Orthorhombic Li4Si2PN3 from first principles

This crystal was modelled from Li2CN2 (I4/mmm) by replacing 25% of the N by P in an ordered pattern, then replacing C by Si.

The geometry is from PBEsol (VASP, 520 eV cutoff) under symmetry constraints. Single-point runs followed with r2SCAN (VASP). Values from the machine-learned potential PET-OMat-S follow a separate relaxation.

Computing times, on virtual CPUs of a shared server
Method | k-points | One run
PBEsol (VASP) | 5×5×4 | 2.7 min on 1 CPU
r2SCAN (VASP) | 5×5×4 | 5.5 min on 1 CPU
PET-OMat-S | n/a | under 1 s on 1 CPU
One run is the wall time to compute the 10-atom cell from scratch, at fixed geometry with those k-points, plus any analysis of its bands, orbitals and charges, which differs between methods.

The cell's proportions changed by 23% as it relaxed. A machine-learned potential finds that this structure, once disturbed, distorts and gains at least 212 meV per atom. The formation energy's elemental references include orthorhombic P.

{"space_group": "Amm2 (No. 38)", "abc_angstrom": [5.58, 5.445, 10.666], "angles": [90, 90, 90], "sites": [["Li", "8f", 0.2766, 0.2313, 0.2411], ["Si", "2a", 0, 0, 0.0393], ["Si", "2b", 0.5, 0, 0.4843], ["P", "2a", 0, 0, 0.8519], ["N", "2b", 0.5, 0, 0.3333], ["N", "2b", 0.5, 0, 0.6369], ["N", "2a", 0, 0, 0.1899]]}

Band gap (eV): PBEsol gives 0.53, r2SCAN gives 0.87
Formation energy (eV/atom): PBEsol gives −0.279, PET-OMat-S gives −0.301
Volume per atom (Å³): PBEsol gives 16.20, PET-OMat-S gives 17.03
Mean static permittivity: PBEsol gives 7.6
Harmonic-mean electron mass (m_e): PBEsol gives 0.328, r2SCAN gives 0.358

In PBEsol the gap is indirect; the valence edge is mainly N p and P p.

At 0 K, PBEsol finds it unstable against strain.